Relaxed structures: WMo3C4

Shear strain was applied to WMo3C4 between [001] and [010]. The strain is the decrease of the right angle between them, in hundredths of a radian. Indices refer to the conventional cell of the ordered crystal (Imm2). On the hexagonal axes of the simpler crystal in which Mo and W aren't told apart, [001] is of the type <10-10> and [010] is of the type <0001>. Only the atoms relaxed in the strained cells.

WMo3C4 (Imm2), +1.5% shear strain between [001] and [010], relaxed in PBEsol:
{"group": "Cm", "cell": {"a": 12.241, "b": 2.893, "c": 5.013, "beta": 113.31}, "sites": [["C", "2a", 0.1251, 0.5, 0.2925], ["C", "2a", 0.1251, 0, 0.7908], ["C", "2a", 0.3748, 0.5, 0.5405], ["C", "2a", 0.375, 0, 0.0426], ["Mo", "2a", 0, 0, 0.0008], ["Mo", "2a", 0.2497, 0, 0.2497], ["Mo", "2a", 0.2503, 0.5, 0.7504], ["W", "2a", 0.5, 0, 0.4993]]}

WMo3C4 (Imm2), +3% shear strain between [001] and [010], relaxed in PBEsol:
{"group": "Cm", "cell": {"a": 12.173, "b": 2.893, "c": 5.014, "beta": 112.59}, "sites": [["C", "2a", 0.1251, 0, 0.7906], ["C", "2a", 0.1251, 0.5, 0.2924], ["C", "2a", 0.3747, 0.5, 0.5404], ["C", "2a", 0.375, 0, 0.0426], ["Mo", "2a", 0, 0, 0.0009], ["Mo", "2a", 0.2497, 0, 0.2499], ["Mo", "2a", 0.2503, 0.5, 0.7505], ["W", "2a", 0, 0.5, 0.4995]]}

WMo3C4 (Imm2), +4.5% shear strain between [001] and [010], relaxed in PBEsol:
{"group": "Cm", "cell": {"a": 12.105, "b": 2.893, "c": 5.014, "beta": 111.87}, "sites": [["C", "2a", 0.125, 0, 0.7903], ["C", "2a", 0.1251, 0.5, 0.2921], ["C", "2a", 0.3747, 0.5, 0.5402], ["C", "2a", 0.375, 0, 0.0424], ["Mo", "2a", 0, 0, 0.0011], ["Mo", "2a", 0.2497, 0, 0.2501], ["Mo", "2a", 0.2503, 0.5, 0.7508], ["W", "2a", 0, 0.5, 0.4997]]}
